Tetragonal Hf4MnCu from first principles

This crystal was built from Ti4MnCu (P4/mmm) by replacing Ti by Hf.

How was it computed?
We optimised the atoms and lattice with plane-wave PBEsol in GPAW, keeping the symmetry. We then ran the hybrid HSE06 (VASP) on the result. For comparison we relaxed it with the machine-learned potential PET-OMat-S.

Computing times, on virtual CPUs of a shared AMD EPYC server
Method | k-points | One run
PBEsol (GPAW) | 12×12×4 | 3.7 min on 8 CPUs
r2SCAN (Quantum ESPRESSO) | 12×12×4 | not given
HSE06 (VASP) | 10×10×4 | not given
PET-OMat-S | n/a | under 1 s on 1 CPU
One run is the wall time to compute the 6-atom cell from scratch, at fixed geometry with those k-points, plus any analysis of its bands, orbitals and charges, which differs between methods. HSE06 (VASP) takes its exact exchange from every second k-point along each axis.

The formation energy's elemental references include antiferromagnetic fcc Mn. HSE06 tends to make a metal's bands too wide and its moments too large, so a GGA is often nearer to measurement. The density of states is a broadened average over interpolated bands, and can be 20% or more from the value at the Fermi level itself. The spins were started parallel, and another order may lie lower. A review of the runs doubts the spin moment per atom and density of states from r2SCAN (Quantum ESPRESSO), as the run may have ended in a false, metastable or unconverged electronic or spin state.

Where are the atoms?
data_Hf4MnCu
_symmetry_space_group_name_H-M 'P4/mmm'
_symmetry_Int_Tables_number 123
_cell_length_a 3.155
_cell_length_b 3.155
_cell_length_c 10.667
_cell_angle_alpha 90
_cell_angle_beta 90
_cell_angle_gamma 90
loop_
_atom_site_label
_atom_site_fract_x
_atom_site_fract_y
_atom_site_fract_z
Hf1 0 0 0.3398
Hf2 0.5 0.5 0.1438
Mn1 0 0 0
Cu1 0.5 0.5 0.5

What does the calculation predict?
Property | Method and value
Formation energy (eV/atom) | PBEsol gives −0.078, PET-OMat-S gives −0.106
Spin moment per atom (μB) | PBEsol gives 0.05, HSE06 gives 0.01
Volume per atom (Å³) | PBEsol gives 17.69, PET-OMat-S gives 18.28
Bulk modulus (GPa) | PET-OMat-S gives 121
Density of states at E_F (states/eV per atom) | PBEsol gives 1.32, HSE06 gives 0.53

It has no band gap in PBEsol, and the states at the Fermi level are mainly Hf d and Mn d. It has none in HSE06 either.

What is known of its stability?
At 0 K, PET-OMat-S finds no imaginary vibration in a supercell of 24 atoms.